Crystal record: Hf2TiNbN4 (P3m1)

Hf2TiNbN4 was modelled from Hf2TaNbN4 (P3m1; itself made from NbN by substitution) by replacing Ta by Ti.

How was it computed?
Structure relaxed by r2SCAN in our DFT code. Relaxed separately: PBEsol (our DFT code).

Computing times, on virtual CPUs of a shared AMD EPYC server
Method | k-points | One run
r2SCAN (our DFT code) | 15×15×4 | 1.7 min on 1 CPU
PBEsol (our DFT code) | 15×15×4 | 56 s on 1 CPU
r2SCAN+rVV10 (VASP) | 15×15×4 | not given
OFR2 (VASP) | 15×15×4 | not given
HSE06 (our DFT code) | 12×12×3 | 54 s on 6 CPUs
One run is the wall time to compute the 8-atom cell from scratch, at fixed geometry with those k-points, plus any analysis of its bands, orbitals and charges, which differs between methods.

The resistivity is only the part that phonons cause in a perfect, ordered crystal, by the Boltzmann equation with harmonic phonons and no thermal expansion. In tests, half of 74 compounds measured 1.1 to 2 times r2SCAN's value, or 1.2 to 2.1 times PBEsol's, in part from their defects. A quarter measured more, carbides often several times as much, and a few about a third less than was computed. Spin-orbit coupling is left out, and can matter with Hf: in tests with Ta, W, Re, Ir and Pt, leaving it out put the resistivity 4 to 36% low. The mean over directions is the inverse of the mean conductivity, and is near a polycrystal's value.

Where are the atoms?
The crystal is trigonal, P3m1 (No. 156), with a = 3.052 Å, c = 10.776 Å. Its sites are N 1b (1/3, 2/3, 0.2555), 1b (1/3, 2/3, 0.9973), 1b (1/3, 2/3, 0.7433), 1b (1/3, 2/3, 0.5036); Nb 1a (0, 0, 0.3806); Hf 1c (2/3, 1/3, 0.1235), 1a (0, 0, 0.8691); Ti 1c (2/3, 1/3, 0.6271).

What does the calculation predict?
Method | Formation energy (eV/atom) | Volume per atom (Å³) | Resistivity from phonons at 300 K (mean over directions), in μΩ cm | Bulk modulus (GPa)
r2SCAN | −1.677 | 10.87 | 59.1 | n/a
PBEsol | −1.674 | 10.66 | 34.5 | 292

It has no band gap in r2SCAN, and the states at the Fermi level are mainly Ti d and Hf d. It has none in HSE06 either.

What is known of its stability?
At 0 K, r2SCAN finds no imaginary vibration in a supercell of 400 atoms.